Relaxed structures: AuHgSn8

In AuHgSn8, every Sn atom was replaced by Ge or Pb. Each began in the structure of AuHgSn8, and the atoms and the lattice relaxed within its symmetry.

AuHgPb8 (C222), held on the lattice of AuHgSn8, relaxed in PBE:
{"group": "C222", "cell": {"a": 6.752, "b": 12.031, "c": 6.717}, "sites": [["Au", "2a", 0, 0, 0], ["Hg", "2c", 0, 0.5, 0.5], ["Pb", "8l", 0.152, 0.1333, 0.6766], ["Pb", "8l", 0.1643, 0.3693, 0.1647]]}
